Computed properties of BaSrZn2Si2 (P-3m1)

BaSrZn2Si2 was modelled from BaSrZn2Sn2 (P-3m1) by replacing Sn by Si.

How was it computed?
Structure relaxed by r2SCAN in a DFT program. Relaxed separately: the hybrid HSE06, PBEsol and the machine-learned potential PET-OMat-S.

Computing times, on virtual CPUs of a shared AMD EPYC server
Method | k-points | One run
r2SCAN | 9×9×4 | 36 s on 1 CPU
PBEsol | 9×9×4 | 24 s on 1 CPU
r2SCAN+SOC | 9×9×4 | 66 s on 1 CPU
HSE06 | 7×7×3 | 30 s on 2 CPUs
HSE12 | 7×7×3 | 36 s on 2 CPUs
PET-OMat-S | n/a | under 1 s on 1 CPU
One run is the wall time to compute the 6-atom cell from scratch, at fixed geometry with those k-points, plus any analysis of its bands, orbitals and charges, which differs between methods.

HSE06 tends to make a metal's bands too wide and its moments too large, so a GGA is often nearer to measurement. The density of states is a broadened average over interpolated bands, and can be 20% or more from the value at the Fermi level itself. A review of the runs doubts the density of states from HSE06 and HSE12, as the k-mesh, or the interpolation on it, may be too coarse.

What does the calculation predict?
Property | r2SCAN | HSE06 | PBEsol | PET-OMat-S
Formation energy (eV/atom) | −0.492 | −0.434 | −0.429 | −0.402
Volume per atom (Å³) | 25.32 | 25.58 | 24.45 | 25.80
Bulk modulus (GPa) | n/a | 49 | 53 | 45
Density of states at E_F (states/eV per atom) | 0.23 | 0.15 | 0.29 | n/a
Shear modulus (GPa) | n/a | 40 | 37 | 34
Debye temperature from elasticity (K) | n/a | 333 | 319 | 308
Highest phonon at Γ (cm⁻¹) | 277 | n/a | 280 | 263

It has no band gap in r2SCAN. It has none in HSE06 or HSE12 either.

What is known of its stability?
At 0 K, r2SCAN finds no imaginary vibration at the zone centre.

Where are the atoms?
The crystal is trigonal, P-3m1 (No. 164), with a = 4.308 Å, c = 9.450 Å. Its sites are Zn 2d (1/3, 2/3, 0.263); Sr 1b (0, 0, 1/2); Si 2d (2/3, 1/3, 0.261); Ba 1a (0, 0, 0).